Relaxed structures: Ca2Pt3InGa4

One point defect at a time was put into Ca2Pt3InGa4: In-on-Ca antisite; Pt-on-Ga antisite (site 1 of 3). The perfect cell has 30 atoms. Its lattice was held, and the atoms relaxed.

A neutral In-on-Ca antisite in Ca2Pt3InGa4 (P-4m2), 30-atom cell, relaxed in r2SCAN:
30
Lattice="4.2288 -4.2288 0 -8.4576 -4.2288 0 0 0 -10.9431" pbc="T T T"
Pt 0 -4.229 -10.936
In -2.114 -2.114 -10.942
Ga -6.343 -4.229 -9.384
Ga -2.131 -4.227 -9.312
Ga 2.131 -4.23 -9.312
Ca 0.004 -6.329 -8.115
Ca -0.004 -2.129 -8.115
In -4.229 -6.343 -7.891
Pt -2.238 -4.34 -6.858
Pt -6.343 -4.229 -6.915
Pt 2.238 -4.117 -6.858
Ga 0 -4.229 -5.597
Ga -2.114 -2.114 -5.585
Ga -2.117 -6.403 -5.398
Ga -6.341 -6.284 -5.398
Ga -8.391 -4.234 -5.397
Ga -4.295 -4.224 -5.397
Pt 0.04 -6.292 -4.116
Pt -0.04 -2.166 -4.116
Pt -4.229 -6.343 -4.024
Ca -2.138 -4.236 -2.865
Ca 2.138 -4.222 -2.865
Ca -6.343 -4.229 -2.759
Ga 0.025 -6.297 -1.658
Ga -0.025 -2.16 -1.658
Ga -4.229 -6.343 -1.58
Pt -4.213 -4.202 -0.056
Pt -0.016 -0.027 -0.056
In -2.08 -6.31 -0.02
In 2.08 -2.148 -0.02

A neutral In-on-Ca antisite in Ca2Pt3InGa4 (P-4m2), 30-atom cell, relaxed in PBEsol:
30
Lattice="4.1914 -4.1914 0 -8.3833 -4.1918 0 0 0 -10.9592" pbc="T T T"
Pt 0 -4.192 -10.955
Ga -6.287 -4.192 -9.371
Ga -2.115 -4.192 -9.332
Ga 2.115 -4.191 -9.332
Ca 0.006 -6.271 -8.131
Ca -0.006 -2.112 -8.131
In -4.192 -6.287 -7.932
Pt -2.216 -4.302 -6.888
Pt -6.287 -4.192 -6.912
Pt 2.216 -4.081 -6.888
Ga 0 -4.192 -5.612
Ga -2.096 -2.096 -5.602
Ga -2.096 -6.336 -5.404
Ga -6.288 -6.239 -5.404
Ga -8.329 -4.198 -5.405
Ga -4.246 -4.186 -5.405
Pt 0.049 -6.23 -4.109
Pt -0.049 -2.153 -4.109
Pt -4.192 -6.287 -4.019
Ca -2.119 -4.2 -2.858
Ca 2.118 -4.184 -2.858
Ca -6.287 -4.192 -2.775
Ga 0.021 -6.246 -1.659
Ga -0.021 -2.137 -1.659
Ga -4.192 -6.287 -1.586
In -2.066 -6.268 -0.017
Pt -4.182 -4.168 -0.048
In -2.096 -2.096 -0.001
In 2.065 -2.115 -0.017
Pt -0.01 -0.023 -0.048

A neutral Pt-on-Ga antisite (site 1 of 3) in Ca2Pt3InGa4 (P-4m2), 30-atom cell, relaxed in r2SCAN:
{"group": "C222", "cell": {"a": 5.98, "b": 17.941, "c": 10.943}, "sites": [["Ca", "4k", 0.25, 0.25, 0.7358], ["Ca", "8l", 0.2472, 0.0821, 0.2596], ["Ga", "2c", 0, 0.5, 0.5], ["Ga", "4h", 0, 0.1585, 0.5], ["Ga", "4h", 0, 0.3347, 0.5], ["Ga", "4k", 0.25, 0.25, 0.1558], ["Ga", "8l", 0.2441, 0.4145, 0.8571], ["In", "2a", 0, 0, 0], ["In", "4g", 0, 0.3268, 0], ["Pt", "2b", 0, 0.5, 0], ["Pt", "2d", 0, 0, 0.5], ["Pt", "4g", 0, 0.1657, 0], ["Pt", "4k", 0.25, 0.25, 0.3813], ["Pt", "8l", 0.2344, 0.4152, 0.6353]]}

A neutral Pt-on-Ga antisite (site 1 of 3) in Ca2Pt3InGa4 (P-4m2), 30-atom cell, relaxed in PBEsol:
{"group": "C222", "cell": {"a": 5.928, "b": 17.784, "c": 10.959}, "sites": [["Ca", "4k", 0.25, 0.25, 0.7363], ["Ca", "8l", 0.2468, 0.082, 0.2599], ["Ga", "2c", 0, 0.5, 0.5], ["Ga", "4h", 0, 0.1587, 0.5], ["Ga", "4h", 0, 0.3344, 0.5], ["Ga", "4k", 0.25, 0.25, 0.1553], ["Ga", "8l", 0.244, 0.4146, 0.8567], ["In", "2a", 0, 0, 0], ["In", "4g", 0, 0.3273, 0], ["Pt", "2b", 0, 0.5, 0], ["Pt", "2d", 0, 0, 0.5], ["Pt", "4g", 0, 0.1658, 0], ["Pt", "4k", 0.25, 0.25, 0.3797], ["Pt", "8l", 0.2347, 0.4153, 0.6361]]}
